Relaxed structures from a DFT study of a vacancy on N's site in AlN (P63mc)

They can include metastable forms, forms that only their symmetry keeps from distorting, and reference structures, such as a clean host or a free molecule. Many lattices were held, and may come from another functional.

A supercell with the defect (36 Al and 35 N atoms, charge +3), relaxed in r2SCAN:
71
Lattice="9.3154 0 0 4.6577 8.0673 0 0 0 9.952" pbc="T T T"
Al 4.658 4.482 0.002
N 3.095 1.801 1.896
N 6.215 1.801 1.896
N 4.655 4.48 1.904
N 7.755 4.468 1.896
N 10.871 4.468 1.896
N 6.195 7.17 1.896
N 9.313 7.169 1.905
N 12.431 7.17 1.896
Al 4.657 0.899 2.481
Al 3.12 3.594 2.509
Al 6.195 3.594 2.509
Al 4.657 6.257 2.509
Al 7.76 6.273 2.481
Al 10.87 6.273 2.481
Al 1.857 0.72 2.64
Al 7.457 0.72 2.64
Al 9.315 3.938 2.64
N 1.542 0.906 4.425
N 4.66 0.899 4.371
N 7.777 0.906 4.425
N 3.11 3.589 4.391
N 6.21 3.589 4.391
N 9.318 3.573 4.425
N 4.66 6.273 4.392
N 7.765 6.276 4.371
N 10.871 6.276 4.371
Al 3.138 1.821 5.009
Al 6.177 1.821 5.008
Al 4.658 4.482 4.995
Al 7.722 4.497 5.008
Al 10.909 4.497 5.008
Al 6.203 7.129 5.009
Al 12.428 7.129 5.009
Al 9.315 7.171 4.988
Al 9.315 1.793 5.051
N 3.119 1.797 6.88
N 6.191 1.797 6.88
N 4.655 4.48 6.884
N 7.747 4.491 6.88
N 10.879 4.491 6.88
N 6.211 7.152 6.88
N 9.313 7.169 6.882
N 12.415 7.152 6.88
N 9.313 1.791 7.011
Al 1.627 0.853 7.429
Al 7.688 0.853 7.429
Al 9.315 3.672 7.429
Al 4.657 0.89 7.483
Al 3.116 3.591 7.481
Al 6.199 3.591 7.481
Al 4.657 6.262 7.481
Al 7.768 6.278 7.483
Al 10.862 6.278 7.483
N 1.576 0.887 9.35
N 7.744 0.887 9.35
Al 9.315 1.793 9.295
N 9.318 3.612 9.35
N 4.66 0.901 9.381
N 3.106 3.587 9.376
N 6.214 3.587 9.376
N 4.66 6.279 9.376
N 7.763 6.276 9.381
N 10.872 6.276 9.381
Al 3.107 1.801 9.935
Al 6.208 1.801 9.935
Al 7.755 4.48 9.935
Al 10.876 4.48 9.935
Al 6.204 7.165 9.935
Al 9.315 7.171 9.944
Al 12.427 7.165 9.935

A supercell with the defect (96 Al and 95 N atoms, charge +3), relaxed in r2SCAN:
191
Lattice="12.4205 0 0 6.2102 10.7565 0 0 0 14.928" pbc="T T T"
N 3.114 1.802 1.892
N 6.21 1.808 1.889
N 9.305 1.802 1.892
N 4.653 4.479 1.902
N 7.766 4.479 1.902
N 10.854 4.485 1.892
N 13.986 4.485 1.892
N 6.21 7.175 1.902
N 9.301 7.163 1.889
N 12.42 7.163 1.904
N 15.539 7.163 1.889
N 7.759 9.846 1.892
N 17.082 9.846 1.892
N 10.861 9.863 1.904
N 13.979 9.864 1.904
Al 4.708 0.897 2.491
Al 7.713 0.897 2.491
Al 3.121 3.595 2.512
Al 6.21 3.597 2.494
Al 9.299 3.595 2.512
Al 4.668 6.269 2.494
Al 7.752 6.269 2.494
Al 10.842 6.318 2.491
Al 13.999 6.318 2.491
Al 6.21 8.945 2.512
Al 9.34 8.92 2.491
Al 15.501 8.92 2.49
Al 12.421 8.964 2.493
Al 1.896 0.697 2.632
Al 10.524 0.698 2.632
Al 12.42 3.983 2.632
N 1.548 0.899 4.401
N 4.65 0.9 4.384
N 7.772 0.9 4.384
N 10.874 0.9 4.402
N 3.103 3.585 4.401
N 6.211 3.585 4.388
N 9.318 3.585 4.401
N 12.421 3.58 4.401
N 4.657 6.275 4.388
N 7.764 6.275 4.388
N 10.87 6.266 4.384
N 13.972 6.266 4.384
N 6.211 8.966 4.401
N 9.309 8.97 4.384
N 12.421 8.964 4.385
N 15.533 8.97 4.384
Al 3.131 1.814 5.03
Al 6.21 1.799 4.991
Al 9.29 1.814 5.03
Al 12.42 1.793 5.015
Al 4.667 4.487 4.991
Al 7.753 4.487 4.991
Al 10.837 4.493 5.03
Al 14.004 4.493 5.03
Al 6.21 7.16 4.991
Al 9.31 7.168 4.991
Al 12.421 7.175 4.989
Al 15.531 7.168 4.991
Al 7.757 9.827 5.03
Al 17.084 9.827 5.03
Al 10.871 9.858 4.989
Al 13.97 9.858 4.989
N 3.099 1.789 6.904
N 6.21 1.791 6.879
N 9.321 1.789 6.904
N 12.42 1.792 6.894
N 4.656 4.481 6.881
N 7.763 4.481 6.881
N 10.873 4.478 6.904
N 13.967 4.478 6.904
N 6.21 7.171 6.881
N 9.316 7.171 6.879
N 12.42 7.17 6.878
N 15.524 7.171 6.879
N 7.762 9.866 6.904
N 10.867 9.86 6.878
N 13.973 9.86 6.878
N 17.078 9.866 6.904
Al 1.55 0.898 7.512
Al 4.665 0.89 7.482
Al 7.756 0.89 7.482
Al 10.87 0.898 7.512
Al 3.113 3.59 7.49
Al 6.21 3.586 7.477
Al 9.307 3.59 7.49
Al 12.42 3.583 7.512
Al 4.658 6.274 7.477
Al 7.763 6.274 7.477
Al 10.87 6.284 7.482
Al 13.971 6.284 7.482
Al 6.21 8.954 7.49
Al 9.324 8.96 7.482
Al 12.421 8.964 7.475
Al 15.517 8.96 7.482
N 1.544 0.902 9.42
N 4.661 0.894 9.372
N 7.76 0.894 9.372
N 10.877 0.902 9.42
N 3.109 3.588 9.377
N 6.211 3.585 9.371
N 9.312 3.588 9.377
N 12.421 3.576 9.42
N 4.657 6.276 9.371
N 7.764 6.276 9.371
N 10.87 6.279 9.372
N 13.972 6.279 9.372
N 6.211 8.959 9.377
N 9.32 8.963 9.372
N 12.421 8.964 9.37
N 15.522 8.963 9.372
Al 3.123 1.799 9.955
Al 6.21 1.795 9.96
Al 9.297 1.799 9.955
Al 12.42 1.793 10.012
Al 4.664 4.486 9.961
Al 7.756 4.486 9.961
Al 10.853 4.494 9.955
Al 13.988 4.494 9.955
Al 6.21 7.163 9.961
Al 9.314 7.17 9.96
Al 12.42 7.175 9.962
Al 15.527 7.17 9.96
Al 7.766 9.841 9.955
Al 17.075 9.841 9.955
Al 10.872 9.858 9.962
Al 13.969 9.858 9.962
N 3.128 1.8 11.852
N 6.21 1.796 11.859
N 9.291 1.801 11.852
N 4.661 4.484 11.858
N 7.759 4.484 11.859
N 10.848 4.498 11.852
N 13.991 4.498 11.852
N 6.21 7.166 11.858
N 9.312 7.169 11.859
N 12.42 7.171 11.862
N 15.528 7.169 11.859
N 7.767 9.835 11.852
N 17.073 9.835 11.852
N 10.868 9.86 11.863
N 13.972 9.86 11.863
N 12.42 1.792 12.028
Al 1.641 0.845 12.385
Al 10.78 0.846 12.385
Al 4.675 0.894 12.442
Al 7.746 0.894 12.442
Al 3.119 3.593 12.439
Al 6.21 3.589 12.442
Al 9.301 3.594 12.439
Al 12.42 3.687 12.385
Al 4.661 6.273 12.442
Al 7.759 6.273 12.442
Al 10.862 6.291 12.442
Al 13.979 6.291 12.442
Al 6.21 8.948 12.439
Al 9.326 8.95 12.442
Al 12.421 8.964 12.445
Al 15.515 8.95 12.442
Al 12.421 1.793 14.208
N 1.577 0.882 14.321
N 4.658 0.897 14.346
N 7.764 0.897 14.346
N 10.844 0.883 14.32
N 3.103 3.585 14.345
N 6.211 3.588 14.343
N 9.318 3.585 14.345
N 12.421 3.614 14.321
N 4.66 6.274 14.343
N 7.761 6.274 14.343
N 10.868 6.275 14.346
N 13.974 6.275 14.346
N 6.211 8.966 14.345
N 9.315 8.964 14.346
N 12.421 8.964 14.35
N 15.527 8.964 14.346
Al 3.114 1.799 14.907
Al 6.21 1.8 14.913
Al 9.306 1.8 14.907
Al 4.662 4.485 14.926
Al 7.758 4.485 14.926
Al 10.858 4.486 14.907
Al 13.983 4.486 14.907
Al 6.21 7.165 14.926
Al 9.309 7.167 14.913
Al 12.42 7.173 14.921
Al 15.532 7.167 14.913
Al 7.761 9.849 14.907
Al 17.08 9.849 14.907
Al 10.869 9.859 14.921
Al 13.972 9.86 14.921

A supercell with the defect (36 Al and 35 N atoms, charge +3), relaxed in HSE06 with r2SCAN's correction to the forces for the k-mesh:
71
Lattice="9.3133 0 0 4.6567 8.0656 0 0 0 9.9491" pbc="T T T"
Al 4.657 4.481 0.002
N 3.092 1.801 1.896
N 6.216 1.801 1.896
N 4.654 4.479 1.904
N 7.754 4.465 1.896
N 10.867 4.465 1.896
N 6.193 7.17 1.896
N 9.311 7.167 1.904
N 12.429 7.17 1.896
Al 4.656 0.9 2.478
Al 3.119 3.593 2.508
Al 6.194 3.593 2.508
Al 4.656 6.256 2.508
Al 7.757 6.271 2.477
Al 10.869 6.271 2.478
Al 1.866 0.714 2.644
Al 7.447 0.715 2.645
Al 9.313 3.947 2.644
N 1.542 0.906 4.424
N 4.659 0.899 4.367
N 7.776 0.906 4.424
N 3.11 3.589 4.39
N 6.209 3.588 4.39
N 9.316 3.573 4.424
N 4.659 6.272 4.39
N 7.763 6.275 4.367
N 10.869 6.275 4.367
Al 3.138 1.821 5.008
Al 6.176 1.821 5.008
Al 9.313 1.793 5.05
Al 4.657 4.481 4.993
Al 7.72 4.496 5.008
Al 10.907 4.496 5.008
Al 6.201 7.127 5.008
Al 12.426 7.127 5.008
Al 9.313 7.17 4.984
N 3.119 1.797 6.878
N 6.189 1.797 6.878
N 4.654 4.479 6.882
N 7.745 4.49 6.878
N 10.877 4.49 6.878
N 6.209 7.149 6.878
N 12.412 7.149 6.878
N 9.311 7.167 6.879
N 9.311 1.79 7.007
Al 1.627 0.852 7.425
Al 7.685 0.853 7.425
Al 9.313 3.672 7.425
Al 4.656 0.889 7.481
Al 3.115 3.591 7.479
Al 6.198 3.591 7.479
Al 4.656 6.261 7.479
Al 7.766 6.276 7.481
Al 10.86 6.276 7.481
N 1.574 0.887 9.347
N 7.744 0.887 9.347
Al 9.314 1.793 9.292
N 9.316 3.61 9.347
N 4.659 0.9 9.379
N 3.105 3.586 9.374
N 6.213 3.586 9.374
N 4.659 6.277 9.374
N 7.762 6.275 9.379
N 10.87 6.275 9.379
Al 3.106 1.801 9.931
Al 6.207 1.801 9.931
Al 7.753 4.479 9.931
Al 10.874 4.479 9.931
Al 6.203 7.164 9.931
Al 9.313 7.17 9.941
Al 12.424 7.164 9.931

A supercell with the defect (36 Al and 35 N atoms, charge +3), relaxed in PBEsol with r2SCAN's correction to the forces for the k-mesh:
71
Lattice="9.3391 0 0 4.6695 8.0879 0 0 0 9.9644" pbc="T T T"
Al 4.67 4.494 0
N 3.103 1.808 1.897
N 6.23 1.808 1.897
N 4.667 4.491 1.906
N 7.772 4.478 1.897
N 10.9 4.478 1.897
N 6.209 7.186 1.897
N 9.336 7.187 1.906
N 12.464 7.186 1.897
Al 4.669 0.901 2.483
Al 3.129 3.604 2.511
Al 6.209 3.604 2.511
Al 4.669 6.271 2.511
Al 7.781 6.289 2.483
Al 10.897 6.29 2.483
Al 1.854 0.726 2.639
Al 7.484 0.726 2.639
Al 9.339 3.939 2.639
N 1.546 0.908 4.435
N 4.672 0.901 4.376
N 7.798 0.909 4.435
N 3.119 3.599 4.397
N 6.226 3.599 4.398
N 9.342 3.582 4.435
N 4.672 6.29 4.398
N 7.785 6.293 4.376
N 10.899 6.293 4.376
Al 3.146 1.825 5.013
Al 6.193 1.825 5.013
Al 4.67 4.494 5
Al 7.743 4.508 5.013
Al 10.936 4.508 5.013
Al 6.219 7.147 5.013
Al 12.46 7.148 5.013
Al 9.339 7.19 4.992
Al 9.339 1.797 5.062
N 3.127 1.801 6.89
N 6.207 1.802 6.89
N 4.667 4.491 6.893
N 7.766 4.502 6.89
N 10.907 4.502 6.89
N 6.226 7.169 6.89
N 9.336 7.187 6.891
N 12.447 7.169 6.89
N 9.336 1.795 7.019
Al 1.629 0.856 7.438
Al 7.709 0.856 7.438
Al 9.339 3.679 7.438
Al 4.669 0.892 7.491
Al 3.123 3.6 7.489
Al 6.215 3.601 7.489
Al 4.669 6.278 7.489
Al 7.788 6.294 7.491
Al 10.889 6.294 7.491
Al 9.34 1.798 9.329
N 1.581 0.888 9.366
N 4.672 0.903 9.393
N 7.764 0.889 9.366
N 3.114 3.596 9.388
N 6.23 3.597 9.388
N 9.342 3.622 9.366
N 4.672 6.294 9.388
N 7.784 6.292 9.393
N 10.9 6.292 9.393
Al 3.117 1.806 9.946
Al 6.223 1.807 9.946
Al 7.773 4.493 9.946
Al 10.905 4.493 9.946
Al 6.221 7.182 9.946
Al 12.458 7.182 9.946
Al 9.339 7.19 9.955
